Triclinic NiS2O7 from first principles

This crystal was modelled from MgS2O7 (P-1) by replacing Mg by Ni.

Structure relaxed by PBEsol in the program VASP. Also run on that structure: the hybrid HSE06 (VASP). Relaxed separately: the machine-learned potential PET-OMat-S.

Computing times, on virtual CPUs of a shared AMD EPYC server
Method | k-points | One run
PBEsol (VASP) | 5×3×3 | not given
r2SCAN (VASP) | 5×3×3 | not given
HSE06 (VASP) | 3×2×2 | not given
PET-OMat-S | n/a | under 1 s on 1 CPU
PBEsol+DMFT (w2dynamics) | 8×6×4 | 25 min on 16 CPUs
One run is the wall time to compute the 20-atom cell from scratch, at fixed geometry with those k-points, plus any analysis of its bands, orbitals and charges, which differs between methods. DMFT's k-points and times are for primitive cells, which can have fewer atoms, and one run covers its bands and all the iterations of its loop.

The formation energy's elemental references include the S8 molecule. Bulk NiS2O7 was computed with parallel spins. At its relaxed geometry under PBEsol, one antiparallel start ends within 15 meV per magnetic atom, so the true order is left open.

{"space_group": "P-1 (No. 2)", "abc_angstrom": [4.82, 6.799, 8.14], "angles": [91.34, 94.24, 104.07], "sites": [["O", "2i", 0.1071, 0.8021, 0.1603], ["O", "2i", 0.2044, 0.3026, 0.6187], ["O", "2i", 0.8378, 0.1281, 0.1837], ["O", "2i", 0.7699, 0.4747, 0.1332], ["O", "2i", 0.1872, 0.5331, 0.333], ["O", "2i", 0.3882, 0.1894, 0.0601], ["O", "2i", 0.542, 0.263, 0.3569], ["Ni", "1a", 0, 0, 0], ["Ni", "1h", 0.5, 0.5, 0.5], ["S", "2i", 0.018, 0.3599, 0.7347], ["S", "2i", 0.6206, 0.2436, 0.1889]]}

At 0 K, PET-OMat-S finds no imaginary vibration in a supercell of 80 atoms.

Band gap (eV): PBEsol gives 1.23, HSE06 gives 5.59
Formation energy (eV/atom): PBEsol gives −1.250
Spin moment per atom (μB): PBEsol gives 0.20, HSE06 gives 0.20
Volume per atom (Å³): PBEsol gives 12.89, PET-OMat-S gives 13.74

In PBEsol the valence edge is mainly Ni d; the conduction edge is mainly Ni d. In Quantum ESPRESSO, PBEsol gives a band gap of 1.09 eV. Dynamical mean-field theory (PBEsol+DMFT in w2dynamics; U = 8.9 eV and J = 0.93 eV on Ni d; a static U of 8 eV on O p and 3 eV on S p) describes the paramagnet at 600 K. Such results depend on U and J, and a gap is typically 0.6 eV off. The paramagnet is an insulator, whose states are 92% Ni d just below the gap and 77% just above. It has a gap of about 5.7 eV and unscreened d moments of up to 1.9 μB.